Crystal record: MgIn3Sn2 (Cmmm)

The starting structure is a calculated one from the Alexandria database (agm005609553).

How was it computed?
The geometry is from r2SCAN (our DFT code, 500 eV cutoff) under symmetry constraints. Values from PBEsol (our DFT code) and the machine-learned potential SevenNet-l3i5 follow a separate relaxation.

Computing times, on virtual CPUs of a shared AMD EPYC server
Method | k-points | One run
r2SCAN (our DFT code) | 8×8×7 | 57 s on 1 CPU
r2SCAN (VASP) | 8×8×7 | not given
PBEsol (our DFT code) | 8×8×7 | 35 s on 1 CPU
r2SCAN+SOC (our DFT code) | 8×8×7 | 71 s on 2 CPUs
HSE06 (our DFT code) | 8×8×7 | 44 s on 8 CPUs
HISS (our DFT code) | 8×8×7 | 41 s on 8 CPUs
SevenNet-l3i5 | n/a | under 1 s on 1 CPU
One run is the wall time to compute the 6-atom cell from scratch, at fixed geometry with those k-points, plus any analysis of its bands, orbitals and charges, which differs between methods.

The density of states is a broadened average over interpolated bands, and can be 20% or more from the value at the Fermi level itself.

Where are the atoms?
The crystal is orthorhombic (Cmmm). Its primitive cell in extended XYZ format, in Å:
6
Lattice="2.2151 -7.1902 0 2.2151 7.1902 0 0 0 4.8078" pbc="T T T"
Mg 0 0 0
In 2.215 0 2.404
In 2.215 -2.329 0
In 2.215 2.329 0
Sn 2.215 -4.878 2.404
Sn 2.215 4.878 2.404

What is known of its stability?
At 0 K, PBEsol finds a vibration that is very soft or unstable. In r2SCAN it is unstable against its elements.

What does the calculation predict?
Formation energy (eV/atom): r2SCAN gives 0.034, PBEsol gives −0.044, SevenNet-l3i5 gives −0.014
Volume per atom (Å³): r2SCAN gives 25.52, PBEsol gives 24.96, SevenNet-l3i5 gives 26.25
Density of states at E_F (states/eV per atom): r2SCAN gives 0.42, PBEsol gives 0.43
Highest phonon at Γ (cm⁻¹): PBEsol gives 162, SevenNet-l3i5 gives 119

It has no band gap in r2SCAN, and the states at the Fermi level are mainly In p and Sn p. It has none in HSE06 or HISS either.